Trigonal Mn2Zn2Nb2O9 from first principles

The starting structure is Materials Project mp-554400.

Method
VASP relaxed the atoms and the lattice in PBE+U, with PBE PAW potentials (O, Mn_pv, Zn, Nb_pv), a 520 eV cutoff, Gaussian smearing of 0.05 eV, U = 3.9 eV on Mn d and 5×5×2 k-points along the computed cell's own vectors. r2SCAN was run once at that geometry, with no U, from the same starting spins. The spins are collinear and spin–orbit coupling is left out, so no moment has an orbital part. An atom's moment is the part within a sphere round it, so the atoms' moments needn't add up to the cell's. In a test, such moments on V to Ni lay typically 0.2 to 0.4 μB from measured ordered moments. In a test, a search of spin orders like the one below ended with antiparallel spins for three in four known antiferromagnets, and with parallel ones for seven in eight ferromagnets.

Computing times, on virtual CPUs of a shared Intel Xeon server
Method | k-points | Work | Runs | Total CPU time
PBE+U (VASP) | 5×5×2 | 1 cell of 30 atoms, relaxed | 6 | 3.2 h
r2SCAN (VASP) | 5×5×2 | 1 cell of 30 atoms, fixed geometry | 1 | 54 min
A total includes any relaxation, mostly from another method's geometry, and further runs for band edges, spin states, other properties or references, whose cells and meshes can differ.

The PBE+U formation energy is against the pure elements, each relaxed by the same method but with no U on Mn. It includes the fitted corrections of Wang et al. (2021) that the Materials Project uses: −0.687 eV for each O and −1.668 eV for each Mn. In a test on known compounds, such values lay typically 0.05 eV per atom from measured enthalpies, and over 0.18 in one case of ten. It doesn't show whether the crystal is stable against other compounds.

Structure
The crystal is trigonal (P-3c1). Its 30-atom cell in fractional coordinates:
a, b, c = 5.32, 5.32, 14.625 Å; α, β, γ = 90°, 90°, 120°
O 0.6863 0.6649 0.5885
O 0 0.7141 0.753
O 0.6649 0.9786 0.4176
O 0.3137 0.3351 0.4176
O 0.9786 0.3137 0.5885
O 0.7141 0.7141 0.253
O 0.0214 0.3351 0.9176
O 0.3351 0.0214 0.5885
O 0.3351 0.3137 0.0885
O 0.0214 0.6863 0.4176
O 0.6649 0.6863 0.9176
O 0.6863 0.0214 0.0885
O 0.7141 0 0.753
O 0.2859 0.2859 0.753
O 0.2859 0 0.253
O 0.9786 0.6649 0.0885
O 0 0.2859 0.253
O 0.3137 0.9786 0.9176
Mn 0.3333 0.6667 0.0142
Mn 0.3333 0.6667 0.5142
Mn 0.6667 0.3333 0.9918
Mn 0.6667 0.3333 0.4918
Zn 0.6667 0.3333 0.7151
Zn 0.3333 0.6667 0.291
Zn 0.3333 0.6667 0.791
Zn 0.6667 0.3333 0.2151
Nb 0 0 0.6432
Nb 0 0 0.1432
Nb 0 0 0.8628
Nb 0 0 0.3628

Spin moments in μB, in the same order of atoms:
PBE+U: 0.00 0.00 0.00 0.00 0.00 0.00 0.00 0.00 0.00 0.00 0.00 0.00 0.00 0.00 0.00 0.00 0.00 0.00 4.58 −4.58 −4.58 4.58 0.00 0.00 0.00 0.00 0.00 0.00 0.00 0.00
r2SCAN: 0.00 0.00 0.00 0.00 0.00 0.00 0.00 0.00 0.00 0.00 0.00 0.00 0.00 0.00 0.00 0.00 0.00 0.00 4.48 −4.48 −4.48 4.48 0.00 0.00 0.00 0.00 0.00 0.00 0.00 0.00

Results
Property | Method and value
Net spin moment of the 30-atom cell | PBE+U gives 0.00 μB, r2SCAN gives 0.00 μB
Formation energy | PBE+U gives −2.444 eV/atom
Volume | PBE+U gives 11.95 Å³ per atom

In PBE+U the state given has antiparallel spins that cancel, and a gap at the computed k-points. Its spins started with sizes of 5 μB on Mn. The crystal was first relaxed from a start with parallel spins, and two other patterns of signs were then tried at that geometry. The lower lay 38 meV per atom of Mn below the first state, so it was relaxed in its turn and is the one given. The first had parallel spins, with a net moment of 20.00 μB for this cell. An order that wasn't tried may lie lower. The relaxation kept the symmetry of the atoms and their starting spins. Any distortions of under 0.02 Å were then averaged out. The crystal started in the space group P3c1 and ended in P-3c1. That change may belong to this one state at 0 K, and need not be seen in a sample.